Crystal record: CaPbP2O8 (C2/c)

This crystal was built from CaGeP2O8 (C2/c) by replacing Ge by Pb.

How was it computed?
We optimised the atoms and lattice with plane-wave PBEsol in VASP, keeping the symmetry. We then ran the hybrid HSE06 (VASP) on the result. For comparison we relaxed it with the machine-learned potential MACE-MPA-0+D3(BJ).

Computing times, on virtual CPUs of a shared Intel Xeon server
Method | k-points | One run
PBEsol (VASP) | 4×4×3 | 3.3 min on 4 CPUs
r2SCAN (VASP) | 4×4×3 | 7.9 min on 4 CPUs
r2SCAN-L (VASP) | 4×4×3 | 2.8 min on 8 CPUs
HSE06 (VASP) | 3×3×2 | 20 min on 16 CPUs
MACE-MPA-0+D3(BJ) | n/a | 1.1 s on 1 CPU
One run is the wall time to compute the 24-atom cell from scratch, at fixed geometry with those k-points, plus any analysis of its bands, orbitals and charges, which differs between methods.

Spin-orbit coupling is left out of the properties listed below, though the crystal holds Pb. The formation energy's elemental references include orthorhombic P. Optical values are for the mean permittivity over polarisations, from direct transitions, broadened by 0.1 eV or more, and lack excitons, local fields and phonons. They have a k-mesh of their own (6×6×4), which can leave them a few per cent off. For HSE06 they come from the transitions of PBEsol, all moved by the difference between the direct gaps, which can jump by a few tenths of an eV where that gap changes its k-point or its bands. The onset of absorption is not the band gap. In tests on known crystals, it was typically 23% too low in PBEsol and 8% too low in r2SCAN, but 9% too high with the hybrid HSE06. In tests on transparent crystals, the index at 589 nm was typically 11% too high in PBEsol and 6% too high in r2SCAN, and 3 or 4% off with the hybrid HSE06.

Where are the atoms?
data_CaPbP2O8
_symmetry_space_group_name_H-M 'C2/c'
_symmetry_Int_Tables_number 15
_cell_length_a 16.569
_cell_length_b 5.372
_cell_length_c 8.106
_cell_angle_alpha 90
_cell_angle_beta 118.01
_cell_angle_gamma 90
loop_
_atom_site_label
_atom_site_fract_x
_atom_site_fract_y
_atom_site_fract_z
O1 0.046 0.2512 0.0639
O2 0.1352 0.0096 0.3579
O3 0.1361 0.4869 0.3604
O4 0.2254 0.2486 0.2355
P1 0.1339 0.2491 0.2443
Ca1 0 0.746 0.25
Pb1 0.25 0.25 0

What does the calculation predict?
Property | PBEsol | HSE06 | MACE-MPA-0+D3(BJ)
Band gap (eV) | 1.50 | 3.08 | n/a
Formation energy (eV/atom) | −2.223 | n/a | −2.352
Volume per atom (Å³) | 13.27 | n/a | 13.45
Onset of strong absorption (10 per μm), in eV | 2.54 | 3.90 | n/a
Reflectance at 589 nm (%) | 15.1 | 9.6 | n/a
Refractive index at 589 nm | 2.26 | 1.90 | n/a

In PBEsol the gap is direct; the valence edge is mainly O p; the conduction edge is mainly Pb s and O p. In GPAW, PBEsol gives a band gap of 1.65 eV.

What is known of its stability?
At 0 K, MACE-MPA-0+D3(BJ) finds no imaginary vibration at the zone centre.